GaAl4As3Bi2 (R3m)

GaAl4As3Bi2 was built from GaAl4As3Sb2 (R3m; itself made from AlAs by substitution) by replacing Sb by Bi.

Method
r2SCAN: meta-GGA DFT (our DFT code), gave the structure
HSE06: hybrid DFT (our DFT code), at the r2SCAN geometry

Computing times, on virtual CPUs of a shared AMD EPYC server
Method | k-points | One run
r2SCAN (our DFT code) | 7×7×7 | 2.4 min on 1 CPU
r2SCAN+SOC (our DFT code) | 7×7×7 | 2.6 min on 2 CPUs
B1WC (VASP) | 4×4×4 | not given
HSE06 (our DFT code) | 7×7×7 | 71 s on 12 CPUs
One run is the wall time to compute the 10-atom cell from scratch, at fixed geometry with those k-points, plus any analysis of its bands, orbitals and charges, which differs between methods.

Spin-orbit coupling is left out of the properties listed below, though the crystal holds Bi. For the thermal conductivity, force constants were fitted to randomly displaced supercells, with k-meshes of their own, for the phonons' Boltzmann equation with three-phonon, four-phonon and isotope scattering. The crystal is perfect, ordered and at its 0 K volume, and conduction and scattering by electrons are left out. With r2SCAN or PBEsol, half of about 90 measured crystals came within a fifth and nine in ten within a factor of 2, not counting the softest and most anharmonic, for which no value is given. Where a gap was too narrow for Born charges, long-range dipole forces are left out, which in tests changed a value by up to about 10%. A random alloy can conduct several times less than an ordered one, and tens of times less if its masses differ widely. A learned potential lacks long-range dipole forces, and is typically 10 to 25% from DFT.

Properties
Method | Band gap (eV) | Formation energy (eV/atom) | Volume per atom (Å³) | Mean lattice thermal conductivity at 300 K (W/(m K))
r2SCAN | 0.06 | −0.300 | 26.29 | 18.4
HSE06 | 0.24 | n/a | n/a | n/a

The r2SCAN gap is so narrow that the bands may be crossed or inverted. The machine-learned potential PET-OMAD-S disagrees on the mean lattice thermal conductivity at 300 K, giving 7.3 W/(m K). PBEsol in our DFT code disagrees on the mean lattice thermal conductivity at 300 K, giving 11.5 W/(m K).

Stability
At 0 K, r2SCAN finds no imaginary vibration at the zone centre.

Structure
Trigonal, R3m (No. 160, hexagonal axes), with a = 4.198 Å, c = 51.677 Å
Al 3a (0, 0, 0.0001), 3a (0, 0, 0.8022), 3a (0, 0, 0.1975), 3a (0, 0, 0.6046)
Ga 3a (0, 0, 0.3952)
As 3a (0, 0, 0.3476), 3a (0, 0, 0.1498), 3a (0, 0, 0.9522)
Bi 3a (0, 0, 0.7491), 3a (0, 0, 0.5517)